Relaxed structures from a DFT study of W on Zr's site in ZrO2 (P42/nmc)

They can include metastable forms and reference structures, such as a clean host or a free molecule. Learned potentials proposed many of the starting structures, and made any amorphous part.

A periodic cell (O96WZr47, charge +1, atomic moments summing to 1 μB), relaxed in r2SCAN:
144
Lattice="0 -7.2017 10.4544 7.2017 -10.8025 0 7.2017 10.8025 0" pbc="T T T"
O 8.105 -6.276 0.248
O 4.509 -6.312 0.275
O 4.496 -2.713 0.253
O 8.089 -2.68 0.277
O 11.714 -2.683 0.274
O 0.918 0.91 0.316
O 4.49 0.908 0.319
O 8.087 0.907 0.272
O 11.715 0.904 0.269
O 4.497 4.524 0.257
O 8.095 4.495 0.274
O 8.113 8.099 0.262
Zr 8.118 -8.055 1.275
Zr 4.51 -4.514 1.301
Zr 8.092 -4.481 1.297
Zr 11.714 -4.486 1.298
Zr 0.928 -0.913 1.303
Zr 4.484 -0.934 1.276
Zr 8.08 -0.88 1.318
Zr 11.72 -0.887 1.316
Zr 4.481 2.733 1.3
Zr 8.092 2.696 1.317
Zr 11.72 2.689 1.317
Zr 8.097 6.298 1.3
O 9.884 -7.943 2.297
O 2.705 -4.49 2.349
O 6.3 -4.484 2.343
O 9.9 -4.486 2.337
O 2.724 -0.958 2.338
O 9.901 -0.88 2.328
O 9.906 2.702 2.34
O 6.307 6.32 2.344
O 6.346 -8.168 2.358
O 6.248 -0.787 2.361
O 13.539 -0.828 2.356
O 6.276 2.658 2.356
O 4.517 -6.32 2.882
O 8.074 -6.254 2.875
O 0.891 -2.703 2.874
O 4.522 -2.71 2.87
O 8.082 -2.651 2.88
O 11.716 -2.664 2.881
O 8.101 0.913 2.894
O 11.707 0.909 2.89
O 4.524 4.538 2.878
O 8.095 4.489 2.884
O 8.255 -9.928 2.986
O 4.347 1.007 2.994
Zr 6.309 -9.896 3.94
Zr 2.702 -6.315 3.924
Zr 6.303 -6.297 3.925
Zr 9.901 -6.274 3.873
Zr 2.705 -2.731 3.881
Zr 6.3 -2.702 3.926
Zr 9.902 -2.682 3.915
Zr 13.507 -2.698 3.922
Zr 6.297 0.906 3.939
Zr 9.905 0.905 3.908
Zr 6.302 4.505 3.925
W 2.701 0.889 3.998
O 9.958 -8.205 4.848
O 2.701 -4.516 4.943
O 9.904 -4.477 4.937
O 2.635 -0.804 4.867
O 6.322 -11.705 4.968
O 6.307 -8.084 4.972
O 6.301 -4.497 4.964
O 13.503 -4.498 4.962
O 6.299 -0.908 4.971
O 9.899 -0.886 4.96
O 6.28 2.713 4.974
O 9.908 2.693 4.965
O 4.533 -9.899 5.487
O 8.102 -9.88 5.505
O 4.496 -6.296 5.506
O 8.173 -6.324 5.485
O 11.648 -6.311 5.489
O 0.949 -2.689 5.485
O 4.435 -2.673 5.481
O 8.106 -2.7 5.497
O 11.704 -2.694 5.493
O 4.499 0.876 5.505
O 8.07 0.907 5.489
O 8.103 4.501 5.503
Zr 8.083 -11.699 6.543
Zr 4.488 -8.099 6.535
Zr 11.726 -8.105 6.541
Zr 0.903 -4.493 6.532
Zr 4.495 -4.492 6.535
Zr 8.112 -4.504 6.53
Zr 11.7 -4.502 6.525
Zr 8.115 -0.898 6.528
Zr 11.701 -0.898 6.533
Zr 8.103 2.704 6.54
Zr 8.06 -8.096 6.565
Zr 4.548 -0.902 6.569
O 9.908 -11.694 7.527
O 9.901 -8.109 7.521
O 6.293 -11.697 7.578
O 2.697 -8.093 7.57
O 6.286 -8.096 7.589
O 2.7 -4.483 7.558
O 6.304 -4.5 7.564
O 9.905 -4.514 7.564
O 13.501 -4.495 7.565
O 6.322 -0.902 7.589
O 9.904 -0.894 7.569
O 6.309 2.704 7.582
O 8.097 -13.486 8.097
O 4.497 -9.898 8.103
O 8.094 -9.899 8.116
O 0.901 -6.29 8.13
O 4.497 -6.288 8.13
O 8.093 -6.307 8.113
O 11.71 -6.311 8.109
O 4.514 -2.69 8.101
O 8.111 -2.709 8.109
O 11.697 -2.701 8.108
O 4.513 0.902 8.117
O 8.104 0.904 8.105
Zr 6.296 -13.5 9.139
Zr 2.698 -9.915 9.14
Zr 9.904 -9.884 9.138
Zr 9.905 -6.294 9.139
Zr 2.704 -2.68 9.127
Zr 6.293 -9.901 9.152
Zr 2.699 -6.295 9.154
Zr 6.296 -6.291 9.163
Zr 13.502 -6.295 9.157
Zr 6.315 -2.7 9.152
Zr 9.904 -2.71 9.151
Zr 6.313 0.911 9.161
O 6.313 -15.294 10.185
O 6.296 -11.701 10.188
O 9.902 -11.681 10.162
O 2.704 -8.104 10.177
O 6.287 -8.101 10.193
O 9.899 -8.091 10.166
O 13.522 -8.095 10.195
O 2.702 -4.484 10.158
O 6.289 -4.492 10.19
O 9.904 -4.507 10.185
O 6.309 -0.895 10.193
O 9.903 -0.911 10.184

A periodic cell (O96WZr47, charge +1, atomic moments summing to 0.9 μB), relaxed in r2SCAN:
144
Lattice="0 -7.2017 10.4544 7.2017 -10.8025 0 7.2017 10.8025 0" pbc="T T T"
O 4.509 -6.317 0.273
O 8.106 -6.287 0.254
O 4.499 -2.716 0.258
O 8.093 -2.689 0.276
O 11.712 -2.69 0.274
O 0.912 0.9 0.315
O 4.49 0.903 0.315
O 8.088 0.899 0.272
O 11.716 0.898 0.271
O 4.497 4.52 0.253
O 8.095 4.486 0.272
O 8.105 8.083 0.256
Zr 8.116 -8.068 1.284
Zr 4.506 -4.518 1.302
Zr 8.095 -4.489 1.296
Zr 11.71 -4.488 1.298
Zr 0.913 -0.934 1.288
Zr 4.488 -0.931 1.287
Zr 8.087 -0.891 1.316
Zr 11.717 -0.892 1.315
Zr 4.489 2.738 1.284
Zr 8.091 2.688 1.317
Zr 11.714 2.686 1.317
Zr 8.099 6.285 1.303
O 9.901 -8.039 2.323
O 2.701 -4.501 2.347
O 6.303 -4.502 2.341
O 9.903 -4.504 2.336
O 2.703 -0.962 2.327
O 9.903 -0.895 2.333
O 9.902 2.695 2.341
O 6.302 6.301 2.341
O 6.336 -8.169 2.356
O 6.267 -0.834 2.359
O 13.535 -0.84 2.357
O 6.27 2.64 2.355
O 4.512 -6.324 2.881
O 8.085 -6.288 2.871
O 0.887 -2.716 2.873
O 4.518 -2.717 2.87
O 8.091 -2.679 2.879
O 11.716 -2.681 2.88
O 8.105 0.901 2.888
O 11.7 0.899 2.888
O 4.516 4.514 2.873
O 8.091 4.479 2.882
O 8.232 -9.915 2.989
O 4.372 0.912 2.989
Zr 2.7 -6.31 3.925
Zr 6.301 -6.3 3.92
Zr 9.901 -6.286 3.882
Zr 2.703 -2.718 3.885
Zr 6.303 -2.704 3.918
Zr 9.904 -2.694 3.918
Zr 13.505 -2.705 3.92
W 2.701 0.899 3.926
Zr 9.902 0.9 3.912
Zr 6.301 4.503 3.922
Zr 6.291 -9.904 3.954
Zr 6.312 0.902 3.954
O 9.919 -8.226 4.85
O 2.7 -4.509 4.942
O 9.903 -4.495 4.939
O 2.686 -0.777 4.854
O 6.294 -11.722 4.969
O 6.288 -8.084 4.967
O 6.301 -4.503 4.961
O 13.505 -4.502 4.961
O 6.314 -0.92 4.967
O 9.902 -0.896 4.96
O 6.31 2.719 4.969
O 9.903 2.692 4.962
O 4.525 -9.903 5.49
O 8.046 -9.895 5.513
O 4.489 -6.296 5.505
O 8.161 -6.331 5.484
O 11.648 -6.326 5.485
O 0.955 -2.677 5.481
O 4.443 -2.673 5.481
O 8.113 -2.71 5.496
O 11.694 -2.707 5.496
O 4.557 0.894 5.513
O 8.078 0.899 5.49
O 8.112 4.505 5.505
Zr 8.075 -11.693 6.547
Zr 4.49 -8.099 6.534
Zr 11.731 -8.113 6.549
Zr 0.905 -4.489 6.529
Zr 4.494 -4.488 6.529
Zr 8.107 -4.514 6.527
Zr 11.7 -4.512 6.527
Zr 8.112 -0.909 6.53
Zr 11.697 -0.907 6.532
Zr 8.108 2.703 6.535
Zr 8.061 -8.11 6.558
Zr 4.541 -0.894 6.556
O 9.906 -11.704 7.523
O 9.9 -8.105 7.523
O 6.291 -11.704 7.58
O 2.699 -8.099 7.568
O 6.285 -8.101 7.588
O 2.701 -4.487 7.559
O 6.301 -4.502 7.562
O 9.903 -4.518 7.563
O 13.503 -4.502 7.563
O 6.319 -0.903 7.585
O 9.903 -0.903 7.571
O 6.312 2.701 7.583
O 8.095 -13.497 8.099
O 4.496 -9.905 8.105
O 8.096 -9.902 8.119
O 0.904 -6.296 8.128
O 4.496 -6.294 8.128
O 8.094 -6.308 8.112
O 11.709 -6.31 8.111
O 4.509 -2.695 8.101
O 8.109 -2.711 8.108
O 11.698 -2.709 8.108
O 4.506 0.901 8.119
O 8.107 0.897 8.105
Zr 6.296 -13.507 9.143
Zr 2.701 -9.919 9.141
Zr 9.902 -9.889 9.141
Zr 9.903 -6.299 9.138
Zr 2.701 -2.69 9.127
Zr 6.311 -2.705 9.144
Zr 6.291 -9.905 9.153
Zr 2.7 -6.303 9.156
Zr 6.297 -6.3 9.158
Zr 13.506 -6.301 9.155
Zr 9.904 -2.716 9.151
Zr 6.312 0.901 9.152
O 6.314 -15.302 10.187
O 6.298 -11.707 10.188
O 9.902 -11.688 10.16
O 2.701 -8.11 10.174
O 6.285 -8.104 10.194
O 9.902 -8.095 10.167
O 13.521 -8.103 10.192
O 2.701 -4.491 10.165
O 6.289 -4.499 10.186
O 9.903 -4.513 10.184
O 6.307 -0.903 10.189
O 9.903 -0.918 10.185

A periodic cell (O40WZr19, charge +1, net moment 1 μB), relaxed in HSE06:
60
Lattice="3.6008 7.2017 -5.2272 3.6008 7.2017 5.2272 7.2017 -3.6008 -5.2272" pbc="T T T"
O 9.932 2.798 -8.105
O 8.086 4.485 -7.559
Zr 6.312 4.491 -6.536
Zr 9.935 4.482 -6.523
O 6.258 2.717 -5.482
O 9.936 2.683 -5.484
O 6.287 6.289 -5.545
O 9.917 6.287 -5.456
O 13.449 9.936 -5.493
O 8.056 0.919 -4.966
O 4.392 4.49 -4.973
O 8.137 4.481 -4.969
O 8.08 8.096 -4.896
O 11.774 8.069 -4.938
Zr 8.136 -0.864 -3.933
Zr 4.504 2.723 -3.9
Zr 8.103 2.701 -3.892
Zr 4.509 6.275 -3.937
Zr 8.066 6.262 -3.934
Zr 11.636 6.31 -3.865
Zr 8.092 9.93 -3.933
Zr 11.703 9.905 -3.925
O 6.296 6.068 -2.972
O 6.305 10.131 -2.966
O 2.682 2.62 -2.939
O 9.91 2.609 -2.883
O 6.292 2.79 -2.881
O 9.87 9.809 -2.875
O 6.363 -1.025 -2.844
O 9.839 6.425 -2.844
O 4.563 0.876 -2.303
O 8.046 0.938 -2.335
O 4.445 4.454 -2.348
O 8.159 4.462 -2.336
O 11.718 8.12 -2.332
O 8.157 11.751 -2.349
O 4.704 8.076 -2.216
O 7.899 8.126 -2.212
Zr 6.302 4.462 -1.366
Zr 6.304 11.748 -1.366
Zr 2.697 0.899 -1.349
Zr 2.69 4.511 -1.308
Zr 9.875 8.122 -1.297
Zr 6.32 0.879 -1.239
Zr 9.886 4.526 -1.24
W 6.299 8.102 -1.119
O 6.261 6.39 -0.385
O 6.317 9.816 -0.38
O 2.705 2.712 -0.313
O 6.345 2.669 -0.264
O 9.876 6.319 -0.228
O 0.911 0.908 0.331
O 4.595 4.511 0.253
O 8.015 4.538 0.288
O 4.511 8.112 0.308
O 8.074 8.094 0.309
Zr 4.499 6.283 1.326
Zr 8.171 6.292 1.364
O 6.319 6.382 2.283
O 4.438 8.124 2.924

A periodic cell (O40WZr19, net moment 2 μB), relaxed in HSE06:
60
Lattice="3.6008 7.2017 -5.2272 3.6008 7.2017 5.2272 7.2017 -3.6008 -5.2272" pbc="T T T"
O 9.914 2.739 -8.129
O 8.095 4.483 -7.557
Zr 6.311 4.499 -6.541
Zr 9.929 4.498 -6.548
O 6.299 2.71 -5.514
O 9.911 2.688 -5.514
O 6.294 6.291 -5.503
O 9.911 6.307 -5.519
O 13.487 9.911 -5.514
O 8.086 0.897 -4.943
O 4.455 4.497 -4.937
O 8.12 4.501 -4.945
O 8.091 8.099 -4.949
O 11.744 8.089 -4.942
Zr 8.111 -0.904 -3.915
Zr 4.5 2.692 -3.931
Zr 8.104 2.7 -3.92
Zr 4.515 6.304 -3.911
Zr 8.093 6.3 -3.913
Zr 11.709 6.287 -3.931
Zr 8.093 9.898 -3.909
Zr 11.705 9.9 -3.923
O 6.306 -0.949 -2.907
O 2.704 2.686 -2.896
O 6.3 2.718 -2.902
O 9.908 2.681 -2.902
O 6.304 6.278 -2.869
O 9.899 6.347 -2.908
O 6.301 9.923 -2.87
O 9.896 9.861 -2.902
O 4.514 0.888 -2.341
O 8.093 0.897 -2.331
O 4.496 4.505 -2.324
O 8.117 4.502 -2.33
O 4.559 8.097 -2.333
O 8.049 8.104 -2.334
O 11.715 8.117 -2.33
O 8.113 11.697 -2.325
Zr 2.701 0.897 -1.312
Zr 6.307 0.905 -1.304
Zr 2.697 4.501 -1.315
Zr 6.306 4.522 -1.299
Zr 9.903 4.492 -1.304
W 6.303 8.099 -1.305
Zr 9.881 8.102 -1.321
Zr 6.305 11.68 -1.299
O 2.713 2.707 -0.275
O 6.322 2.688 -0.288
O 9.898 6.293 -0.293
O 6.307 6.353 -0.285
O 6.302 9.847 -0.285
O 0.913 0.9 0.28
O 4.551 4.502 0.29
O 8.064 4.509 0.285
O 4.487 8.099 0.251
O 8.121 8.102 0.251
Zr 4.507 6.307 1.297
Zr 8.099 6.31 1.293
O 6.303 6.313 2.331
O 4.493 8.111 2.886

A periodic cell (O40WZr19, charge -1, net moment 1 μB), relaxed in HSE06:
60
Lattice="3.6008 7.2017 -5.2272 3.6008 7.2017 5.2272 7.2017 -3.6008 -5.2272" pbc="T T T"
O 9.911 2.734 -8.131
O 8.094 4.491 -7.555
Zr 9.925 4.501 -6.554
Zr 6.307 4.505 -6.537
O 6.299 2.711 -5.515
O 9.912 2.693 -5.518
O 6.298 6.3 -5.498
O 9.911 6.307 -5.524
O 13.49 9.911 -5.517
O 8.095 0.902 -4.938
O 4.471 4.501 -4.931
O 8.112 4.504 -4.94
O 8.096 8.102 -4.949
O 11.734 8.09 -4.942
Zr 8.108 -0.901 -3.915
Zr 4.5 2.693 -3.931
Zr 8.104 2.705 -3.919
Zr 4.516 6.312 -3.907
Zr 8.094 6.302 -3.911
Zr 11.713 6.288 -3.932
Zr 8.092 9.897 -3.904
Zr 11.703 9.901 -3.923
O 6.304 -0.933 -2.91
O 2.705 2.695 -2.891
O 6.301 2.717 -2.904
O 9.906 2.698 -2.907
O 6.304 6.298 -2.861
O 9.902 6.335 -2.913
O 6.297 9.91 -2.86
O 9.896 9.874 -2.901
O 4.509 0.896 -2.343
O 8.098 0.9 -2.328
O 4.497 4.514 -2.317
O 8.112 4.509 -2.327
O 4.546 8.099 -2.341
O 8.058 8.105 -2.339
O 11.713 8.118 -2.327
O 8.108 11.697 -2.319
Zr 2.702 0.902 -1.31
Zr 6.306 0.905 -1.305
Zr 2.694 4.504 -1.312
Zr 6.304 4.525 -1.292
Zr 9.903 4.495 -1.307
W 6.3 8.101 -1.309
Zr 9.88 8.104 -1.324
Zr 6.305 11.682 -1.29
O 2.711 2.707 -0.267
O 6.321 2.692 -0.289
O 6.309 6.348 -0.275
O 9.898 6.297 -0.298
O 6.307 9.859 -0.275
O 4.499 8.102 0.243
O 8.117 8.106 0.247
O 0.908 0.904 0.276
O 4.541 4.503 0.296
O 8.076 4.509 0.287
Zr 4.506 6.311 1.296
Zr 8.096 6.313 1.29
O 6.301 6.311 2.334
O 4.499 8.112 2.88

A periodic cell (O40WZr19, charge -3, net moment 1 μB), relaxed in HSE06:
60
Lattice="3.6008 7.2017 -5.2272 3.6008 7.2017 5.2272 7.2017 -3.6008 -5.2272" pbc="T T T"
O 9.867 2.617 -8.168
O 8.101 4.434 -7.567
Zr 9.937 4.499 -6.682
Zr 6.32 4.563 -6.458
O 6.687 2.727 -5.678
O 9.98 2.775 -5.565
O 10.088 6.236 -5.576
O 6.393 6.397 -5.462
O 13.589 9.842 -5.548
O 8.262 0.874 -4.894
O 4.748 4.481 -4.906
O 8.131 4.591 -4.907
O 11.639 8.136 -4.931
O 8.303 8.079 -4.795
Zr 8.039 2.714 -3.964
Zr 8.02 -0.997 -3.936
Zr 4.464 6.304 -3.932
Zr 11.628 6.347 -3.941
Zr 7.963 9.888 -3.851
Zr 11.633 9.943 -3.913
Zr 4.304 2.699 -3.839
Zr 7.98 6.301 -3.835
O 9.888 2.664 -2.951
O 6.256 2.787 -2.981
O 9.828 9.848 -2.951
O 6.261 -0.79 -2.9
O 6.216 6.072 -2.916
O 9.849 6.355 -2.926
O 6.187 10.129 -2.932
O 2.53 2.735 -2.747
O 4.392 8.089 -2.562
O 4.435 0.98 -2.258
O 8.015 1.062 -2.297
O 4.377 4.408 -2.298
O 8.099 4.483 -2.315
O 11.671 8.124 -2.337
O 8.11 11.681 -2.301
O 7.941 8.116 -2.129
Zr 2.566 0.895 -1.395
Zr 6.211 4.433 -1.429
Zr 9.852 8.131 -1.373
Zr 6.237 11.709 -1.415
Zr 6.268 0.875 -1.267
Zr 9.859 4.474 -1.274
Zr 2.61 4.469 -1.221
O 10.063 6.297 -0.361
W 6.654 8.044 -0.405
O 6.353 2.742 -0.328
O 2.737 2.581 -0.24
O 6.211 6.049 -0.18
O 6.355 10.093 -0.179
O 0.889 0.849 0.156
O 4.354 4.438 0.323
O 8.305 4.501 0.3
O 4.726 8.091 0.256
O 8.64 8.257 0.381
Zr 7.975 6.422 1.227
Zr 4.496 6.253 1.305
O 6.25 6.237 2.464
O 4.418 8.066 2.791

A periodic cell (O40WZr19, charge -2, net moment 2 μB), relaxed in HSE06:
60
Lattice="3.6008 7.2017 -5.2272 3.6008 7.2017 5.2272 7.2017 -3.6008 -5.2272" pbc="T T T"
O 9.992 2.907 -8.177
O 8.145 4.534 -7.53
Zr 10.124 4.518 -6.595
Zr 6.378 4.415 -6.51
O 10.039 2.737 -5.57
O 6.337 6.266 -5.557
O 6.43 2.623 -5.54
O 9.891 6.256 -5.504
O 13.476 9.824 -5.501
O 4.563 4.415 -5.075
O 8.242 0.878 -4.859
O 8.053 4.452 -4.896
O 8.146 8.066 -4.888
O 11.344 8.193 -4.78
Zr 4.254 2.603 -4.007
Zr 4.533 6.15 -3.995
Zr 8.162 -0.988 -3.883
Zr 7.968 2.656 -3.859
Zr 8.059 6.239 -3.947
Zr 11.634 6.386 -3.901
Zr 8.121 9.88 -3.921
Zr 11.748 9.939 -3.858
O 6.279 6.036 -3.013
O 6.351 10.267 -3.017
O 6.345 -0.925 -2.901
O 6.173 2.706 -2.928
O 9.898 2.654 -2.942
O 9.825 6.361 -2.868
O 9.912 9.926 -2.88
O 2.581 2.664 -2.786
O 4.354 4.519 -2.403
O 8.223 11.792 -2.404
O 4.46 0.859 -2.314
O 8.095 4.408 -2.283
O 11.737 8.172 -2.28
O 8.037 1.036 -2.227
O 7.988 8.209 -2.239
O 4.752 8.358 -2.177
Zr 6.395 11.742 -1.486
Zr 2.642 0.854 -1.35
Zr 6.175 4.513 -1.413
Zr 9.858 4.45 -1.253
Zr 9.83 8.048 -1.345
Zr 6.266 0.937 -1.237
Zr 2.665 4.443 -1.186
W 6.464 8.255 -0.713
O 2.726 2.61 -0.258
O 6.193 2.776 -0.308
O 6.358 6.223 -0.318
O 10.088 6.248 -0.32
O 5.989 10.221 -0.213
O 4.458 4.491 0.229
O 0.95 0.807 0.345
O 8.22 4.491 0.326
O 8.337 7.975 0.276
O 4.563 8.133 0.343
Zr 4.485 6.268 1.279
Zr 8.104 6.235 1.38
O 6.308 6.344 2.295
O 4.431 8.041 2.934

A periodic cell (O40WZr19, charge +1, net moment 1 μB), relaxed in DD-RSH-CAM:
60
Lattice="3.6008 7.2017 -5.2272 3.6008 7.2017 5.2272 7.2017 -3.6008 -5.2272" pbc="T T T"
O 9.932 2.799 -8.117
O 8.088 4.488 -7.55
Zr 6.315 4.487 -6.534
Zr 9.933 4.483 -6.523
O 6.288 6.287 -5.557
O 6.254 2.715 -5.496
O 9.938 2.686 -5.498
O 9.919 6.285 -5.467
O 13.449 9.935 -5.506
O 8.053 0.921 -4.955
O 4.388 4.489 -4.964
O 8.14 4.48 -4.956
O 8.079 8.097 -4.882
O 11.77 8.071 -4.926
Zr 8.139 -0.862 -3.936
Zr 4.507 2.721 -3.9
Zr 8.102 2.701 -3.894
Zr 4.511 6.273 -3.938
Zr 8.066 6.262 -3.937
Zr 11.631 6.311 -3.865
Zr 8.09 9.932 -3.938
Zr 11.701 9.905 -3.924
O 2.68 2.618 -2.952
O 6.295 6.053 -2.987
O 6.307 10.147 -2.982
O 6.367 -1.027 -2.853
O 9.908 2.606 -2.893
O 6.294 2.794 -2.891
O 9.837 6.427 -2.852
O 9.869 9.807 -2.887
O 4.56 0.874 -2.291
O 8.045 0.941 -2.321
O 4.442 4.449 -2.339
O 8.158 4.46 -2.323
O 11.716 8.117 -2.321
O 8.16 11.755 -2.339
O 4.709 8.078 -2.201
O 7.893 8.124 -2.197
Zr 6.299 4.458 -1.372
Zr 6.304 11.749 -1.372
Zr 2.701 0.9 -1.345
Zr 2.688 4.514 -1.305
Zr 9.875 8.121 -1.296
Zr 6.317 0.878 -1.238
Zr 9.887 4.527 -1.24
W 6.3 8.103 -1.111
O 6.265 6.392 -0.394
O 6.316 9.814 -0.39
O 2.704 2.714 -0.327
O 6.345 2.671 -0.277
O 9.876 6.319 -0.239
O 0.913 0.906 0.344
O 4.6 4.513 0.263
O 8.02 4.538 0.3
O 4.511 8.112 0.321
O 8.074 8.093 0.323
Zr 4.494 6.282 1.324
Zr 8.175 6.294 1.367
O 6.318 6.384 2.272
O 4.441 8.126 2.936

A periodic cell (O40WZr19, net moment 2 μB), relaxed in DD-RSH-CAM:
60
Lattice="3.6008 7.2017 -5.2272 3.6008 7.2017 5.2272 7.2017 -3.6008 -5.2272" pbc="T T T"
O 9.914 2.739 -8.142
O 8.094 4.482 -7.544
Zr 6.313 4.499 -6.537
Zr 9.924 4.5 -6.547
O 6.298 2.708 -5.529
O 9.911 2.69 -5.53
O 6.294 6.293 -5.514
O 9.913 6.307 -5.536
O 13.486 9.911 -5.528
O 8.088 0.898 -4.929
O 4.454 4.494 -4.924
O 8.118 4.501 -4.929
O 8.091 8.1 -4.936
O 11.745 8.09 -4.93
Zr 8.112 -0.901 -3.918
Zr 4.503 2.693 -3.928
Zr 8.104 2.699 -3.922
Zr 4.514 6.301 -3.913
Zr 8.097 6.3 -3.918
Zr 11.704 6.29 -3.931
Zr 8.092 9.899 -3.914
Zr 11.704 9.9 -3.923
O 6.311 -0.95 -2.921
O 2.702 2.686 -2.909
O 6.302 2.716 -2.916
O 9.906 2.684 -2.915
O 6.306 6.271 -2.881
O 9.898 6.347 -2.921
O 6.301 9.93 -2.881
O 9.893 9.86 -2.915
O 4.511 0.888 -2.332
O 8.094 0.896 -2.315
O 4.494 4.507 -2.309
O 8.114 4.503 -2.315
O 4.56 8.096 -2.326
O 8.049 8.104 -2.326
O 11.716 8.118 -2.317
O 8.114 11.695 -2.309
Zr 2.705 0.899 -1.309
Zr 6.304 0.906 -1.306
Zr 2.695 4.5 -1.31
Zr 6.303 4.517 -1.299
Zr 9.905 4.492 -1.306
W 6.304 8.1 -1.305
Zr 9.886 8.1 -1.319
Zr 6.304 11.683 -1.3
O 2.712 2.706 -0.287
O 6.324 2.688 -0.301
O 9.897 6.292 -0.309
O 6.307 6.354 -0.291
O 6.303 9.847 -0.291
O 0.913 0.899 0.291
O 4.551 4.505 0.304
O 8.063 4.51 0.297
O 4.48 8.099 0.263
O 8.128 8.102 0.263
Zr 4.503 6.305 1.299
Zr 8.104 6.31 1.297
O 6.303 6.314 2.318
O 4.497 8.111 2.896

A periodic cell (O40WZr19, charge -1, net moment 1 μB), relaxed in DD-RSH-CAM:
60
Lattice="3.6008 7.2017 -5.2272 3.6008 7.2017 5.2272 7.2017 -3.6008 -5.2272" pbc="T T T"
O 9.911 2.735 -8.144
O 8.095 4.49 -7.541
Zr 9.926 4.5 -6.553
Zr 6.307 4.505 -6.538
O 6.298 2.711 -5.529
O 9.913 2.693 -5.531
O 6.298 6.3 -5.511
O 9.911 6.307 -5.538
O 13.489 9.91 -5.531
O 8.095 0.902 -4.924
O 4.47 4.5 -4.918
O 8.111 4.503 -4.927
O 8.095 8.102 -4.935
O 11.735 8.09 -4.929
Zr 8.108 -0.901 -3.916
Zr 4.5 2.693 -3.931
Zr 8.104 2.706 -3.919
Zr 4.515 6.311 -3.908
Zr 8.093 6.301 -3.912
Zr 11.712 6.289 -3.93
Zr 8.093 9.898 -3.904
Zr 11.703 9.901 -3.923
O 6.305 -0.934 -2.923
O 2.705 2.694 -2.904
O 6.301 2.717 -2.917
O 9.907 2.698 -2.921
O 6.303 6.295 -2.876
O 9.9 6.336 -2.926
O 6.298 9.913 -2.875
O 9.896 9.873 -2.914
O 4.509 0.896 -2.329
O 8.098 0.899 -2.314
O 4.497 4.515 -2.303
O 8.112 4.51 -2.313
O 4.548 8.099 -2.33
O 8.057 8.106 -2.328
O 11.711 8.119 -2.313
O 8.108 11.697 -2.305
Zr 2.702 0.901 -1.31
Zr 6.306 0.906 -1.305
Zr 2.693 4.503 -1.312
Zr 6.305 4.526 -1.292
Zr 9.903 4.494 -1.307
W 6.3 8.101 -1.309
Zr 9.879 8.105 -1.324
Zr 6.305 11.681 -1.29
O 2.711 2.706 -0.281
O 6.322 2.693 -0.303
O 6.309 6.349 -0.286
O 9.897 6.297 -0.313
O 6.307 9.857 -0.287
O 0.908 0.904 0.29
O 4.542 4.504 0.308
O 8.075 4.51 0.301
O 4.496 8.102 0.258
O 8.12 8.105 0.262
Zr 4.506 6.312 1.297
Zr 8.097 6.312 1.291
O 6.301 6.312 2.32
O 4.499 8.112 2.894

A periodic cell (O40WZr19, charge -3, net moment 1 μB), relaxed in DD-RSH-CAM:
60
Lattice="3.6008 7.2017 -5.2272 3.6008 7.2017 5.2272 7.2017 -3.6008 -5.2272" pbc="T T T"
O 9.863 2.609 -8.184
O 8.101 4.429 -7.551
Zr 9.933 4.498 -6.681
Zr 6.317 4.564 -6.455
O 6.682 2.731 -5.682
O 9.986 2.772 -5.579
O 10.092 6.236 -5.585
O 13.598 9.838 -5.567
O 6.397 6.399 -5.473
O 8.265 0.877 -4.886
O 4.753 4.486 -4.889
O 8.13 4.59 -4.894
O 11.633 8.136 -4.916
O 8.299 8.08 -4.792
Zr 8.031 2.711 -3.966
Zr 8.014 -0.994 -3.938
Zr 4.458 6.308 -3.933
Zr 11.633 6.346 -3.94
Zr 11.632 9.943 -3.909
Zr 4.304 2.697 -3.838
Zr 7.977 6.301 -3.833
Zr 7.96 9.888 -3.849
O 9.888 2.66 -2.969
O 6.256 2.795 -2.986
O 9.826 9.848 -2.961
O 6.258 -0.781 -2.91
O 6.211 6.07 -2.93
O 9.853 6.355 -2.94
O 6.184 10.13 -2.942
O 2.529 2.733 -2.755
O 4.37 8.093 -2.57
O 8.015 1.067 -2.283
O 4.377 4.395 -2.283
O 8.104 4.491 -2.304
O 11.664 8.121 -2.324
O 8.107 11.678 -2.288
O 4.438 0.984 -2.249
O 7.954 8.114 -2.136
Zr 2.567 0.896 -1.397
Zr 6.217 4.44 -1.435
Zr 9.846 8.137 -1.364
Zr 6.237 11.699 -1.418
Zr 6.272 0.875 -1.267
Zr 9.859 4.475 -1.27
Zr 2.607 4.462 -1.223
O 10.067 6.298 -0.368
W 6.656 8.043 -0.412
O 6.355 2.746 -0.34
O 2.734 2.58 -0.249
O 6.218 6.044 -0.184
O 6.367 10.096 -0.181
O 0.891 0.85 0.162
O 4.345 4.438 0.339
O 8.32 4.498 0.318
O 4.735 8.089 0.272
O 8.633 8.259 0.385
Zr 7.969 6.427 1.227
Zr 4.504 6.252 1.305
O 6.251 6.233 2.458
O 4.414 8.061 2.808
